Relaxed structures: Pt6InAl

In Pt6InAl, every Al atom was replaced by Si or Ge. Each began in the structure of Pt6InAl, and the atoms and the lattice relaxed within its symmetry.

Pt6InAl (P4/mmm), relaxed in HISS+SOC:
{"group": "P4/mmm", "cell": {"a": 3.925, "c": 7.865}, "sites": [["Al", "1d", 0.5, 0.5, 0.5], ["In", "1c", 0.5, 0.5, 0], ["Pt", "1a", 0, 0, 0], ["Pt", "1b", 0, 0, 0.5], ["Pt", "4i", 0, 0.5, 0.2618]]}

Pt6InSi (P4/mmm), unstable to distortion according to a learned potential, relaxed in PBEsol:
{"group": "P4/mmm", "cell": {"a": 3.934, "c": 7.829}, "sites": [["In", "1c", 0.5, 0.5, 0], ["Pt", "1a", 0, 0, 0], ["Pt", "1b", 0, 0, 0.5], ["Pt", "4i", 0, 0.5, 0.264], ["Si", "1d", 0.5, 0.5, 0.5]]}

Pt6InSi (P4/mmm), unstable to distortion according to a learned potential, relaxed in HISS+SOC:
{"group": "P4/mmm", "cell": {"a": 3.93, "c": 7.794}, "sites": [["In", "1c", 0.5, 0.5, 0], ["Pt", "1a", 0, 0, 0], ["Pt", "1b", 0, 0, 0.5], ["Pt", "4i", 0, 0.5, 0.2649], ["Si", "1d", 0.5, 0.5, 0.5]]}

Pt6InSi (P4/mmm), unstable to distortion according to a learned potential, relaxed in HSE06:
{"group": "P4/mmm", "cell": {"a": 3.948, "c": 7.825}, "sites": [["In", "1c", 0.5, 0.5, 0], ["Pt", "1a", 0, 0, 0], ["Pt", "1b", 0, 0, 0.5], ["Pt", "4i", 0, 0.5, 0.2652], ["Si", "1d", 0.5, 0.5, 0.5]]}

Pt6InGe (P4/mmm), unstable to distortion according to a learned potential, relaxed in PBEsol:
{"group": "P4/mmm", "cell": {"a": 3.954, "c": 7.895}, "sites": [["Ge", "1d", 0.5, 0.5, 0.5], ["In", "1c", 0.5, 0.5, 0], ["Pt", "1a", 0, 0, 0], ["Pt", "1b", 0, 0, 0.5], ["Pt", "4i", 0, 0.5, 0.2578]]}

Pt6InGe (P4/mmm), unstable to distortion according to a learned potential, relaxed in HISS+SOC:
{"group": "P4/mmm", "cell": {"a": 3.954, "c": 7.848}, "sites": [["Ge", "1d", 0.5, 0.5, 0.5], ["In", "1c", 0.5, 0.5, 0], ["Pt", "1a", 0, 0, 0], ["Pt", "1b", 0, 0, 0.5], ["Pt", "4i", 0, 0.5, 0.2589]]}

Pt6InGe (P4/mmm), unstable to distortion according to a learned potential, relaxed in HSE06:
{"group": "P4/mmm", "cell": {"a": 3.971, "c": 7.884}, "sites": [["Ge", "1d", 0.5, 0.5, 0.5], ["In", "1c", 0.5, 0.5, 0], ["Pt", "1a", 0, 0, 0], ["Pt", "1b", 0, 0, 0.5], ["Pt", "4i", 0, 0.5, 0.259]]}
